Relaxed structures: MgCd2WO6

Hydrostatic pressure was applied to MgCd2WO6. The atoms and the lattice relaxed at each pressure.

MgCd2WO6 (R3), relaxed in OFR2 (VASP):
{"group": "R3", "cell": {"a": 5.424, "c": 13.632}, "sites": [["Cd", "3a", 0, 0, 0.2683], ["Cd", "3a", 0, 0, 0.7485], ["Mg", "3a", 0, 0, 0.0005], ["O", "9b", 0.0128, 0.4101, 0.2451], ["O", "9b", 0.0787, 0.7256, 0.0812], ["W", "3a", 0, 0, 0.5008]]}

MgCd2WO6 (R3), at 2.5 GPa, relaxed in r2SCAN (our DFT code):
{"group": "R3", "cell": {"a": 5.402, "c": 13.525}, "sites": [["Cd", "3a", 0, 0, 0.2663], ["Cd", "3a", 0, 0, 0.7487], ["Mg", "3a", 0, 0, 0.0006], ["O", "9b", 0.0137, 0.4111, 0.2452], ["O", "9b", 0.0793, 0.7259, 0.0816], ["W", "3a", 0, 0, 0.5007]]}

MgCd2WO6 (R3), at 2.5 GPa, relaxed in PBEsol (our DFT code):
{"group": "R3", "cell": {"a": 5.391, "c": 13.541}, "sites": [["Cd", "3a", 0, 0, 0.2681], ["Cd", "3a", 0, 0, 0.7471], ["Mg", "3a", 0, 0, 0.0005], ["O", "9b", 0.0137, 0.4084, 0.2453], ["O", "9b", 0.0769, 0.7233, 0.0815], ["W", "3a", 0, 0, 0.5008]]}

MgCd2WO6 (R3), at 5 GPa, relaxed in r2SCAN (our DFT code):
{"group": "R3", "cell": {"a": 5.383, "c": 13.406}, "sites": [["Cd", "3a", 0, 0, 0.259], ["Cd", "3a", 0, 0, 0.7408], ["Mg", "3a", 0, 0, 0.9997], ["O", "9b", 0.0158, 0.4119, 0.2484], ["O", "9b", 0.0786, 0.7292, 0.0841], ["W", "3a", 0, 0, 0.4997]]}

MgCd2WO6 (R3), at 5 GPa, relaxed in PBEsol (our DFT code):
{"group": "R3", "cell": {"a": 5.372, "c": 13.416}, "sites": [["Cd", "3a", 0, 0, 0.2606], ["Cd", "3a", 0, 0, 0.739], ["Mg", "3a", 0, 0, 0.9997], ["O", "9b", 0.0159, 0.4093, 0.2485], ["O", "9b", 0.076, 0.7266, 0.0841], ["W", "3a", 0, 0, 0.4997]]}

MgCd2WO6 (R3), at 5 GPa, relaxed in OFR2 (VASP):
{"group": "R3", "cell": {"a": 5.382, "c": 13.411}, "sites": [["Cd", "3a", 0, 0, 0.2594], ["Cd", "3a", 0, 0, 0.7403], ["Mg", "3a", 0, 0, 0.9997], ["O", "9b", 0.0139, 0.4109, 0.2487], ["O", "9b", 0.0777, 0.7303, 0.0838], ["W", "3a", 0, 0, 0.4997]]}

MgCd2WO6 (R3), at 7.5 GPa, relaxed in r2SCAN (our DFT code):
{"group": "R3", "cell": {"a": 5.363, "c": 13.32}, "sites": [["Cd", "3a", 0, 0, 0.2583], ["Cd", "3a", 0, 0, 0.742], ["Mg", "3a", 0, 0, 0.0003], ["O", "9b", 0.0148, 0.6031, 0.2493], ["O", "9b", 0.0784, 0.348, 0.0848], ["W", "3a", 0, 0, 0.5003]]}

MgCd2WO6 (R3), at 7.5 GPa, relaxed in PBEsol (our DFT code):
{"group": "R3", "cell": {"a": 5.351, "c": 13.325}, "sites": [["Cd", "3a", 0, 0, 0.2595], ["Cd", "3a", 0, 0, 0.7401], ["Mg", "3a", 0, 0, 0.9997], ["O", "9b", 0.0147, 0.4092, 0.2487], ["O", "9b", 0.0759, 0.7277, 0.0839], ["W", "3a", 0, 0, 0.4997]]}

MgCd2WO6 (R3), at 7.5 GPa, relaxed in OFR2 (VASP):
{"group": "R3", "cell": {"a": 5.363, "c": 13.321}, "sites": [["Cd", "3a", 0, 0, 0.2588], ["Cd", "3a", 0, 0, 0.7418], ["Mg", "3a", 0, 0, 0.0003], ["O", "9b", 0.0128, 0.602, 0.2496], ["O", "9b", 0.0775, 0.3461, 0.0844], ["W", "3a", 0, 0, 0.5003]]}

MgCd2WO6 (started in R3), at 10 GPa, relaxed in r2SCAN (our DFT code):
{"group": "R-3", "cell": {"a": 5.344, "c": 13.239}, "sites": [["Cd", "6c", 0, 0, 0.2427], ["Mg", "3b", 0, 0, 0.5], ["O", "18f", 0.0137, 0.4116, 0.7491], ["W", "3a", 0, 0, 0]]}

MgCd2WO6 (started in R3), at 10 GPa, relaxed in PBEsol (our DFT code):
{"group": "R-3", "cell": {"a": 5.332, "c": 13.239}, "sites": [["Cd", "6c", 0, 0, 0.2413], ["Mg", "3b", 0, 0, 0.5], ["O", "18f", 0.0136, 0.409, 0.7492], ["W", "3a", 0, 0, 0]]}

MgCd2WO6 (started in R3), at 10 GPa, relaxed in OFR2 (VASP):
{"group": "R-3", "cell": {"a": 5.344, "c": 13.236}, "sites": [["Cd", "6c", 0, 0, 0.2424], ["Mg", "3b", 0, 0, 0.5], ["O", "18f", 0.0118, 0.4107, 0.7494], ["W", "3a", 0, 0, 0]]}
